Relaxed structures: Fe

Shear strain was applied to pure Fe between [100] and [001]. The strain is the decrease of the right angle between them, in hundredths of a radian. Only the atoms relaxed in the strained cells.

Fe (I4/mmm), +2.25% shear strain between [100] and [001], spin-polarized, relaxed in PBE (VASP):
{"group": "C2/m", "cell": {"a": 4.358, "b": 2.419, "c": 2.419, "beta": 122.41}, "sites": [["Fe", "2a", 0, 0, 0]]}

Fe (I4/mmm), +4.5% shear strain between [100] and [001], spin-polarized, relaxed in PBE (VASP):
{"group": "C2/m", "cell": {"a": 4.313, "b": 2.419, "c": 2.419, "beta": 121.5}, "sites": [["Fe", "2a", 0, 0, 0]]}

Fe (I4/mmm), +6.75% shear strain between [100] and [001], spin-polarized, relaxed in PBE (VASP):
{"group": "C2/m", "cell": {"a": 4.268, "b": 2.419, "c": 2.42, "beta": 120.59}, "sites": [["Fe", "2a", 0, 0, 0]]}
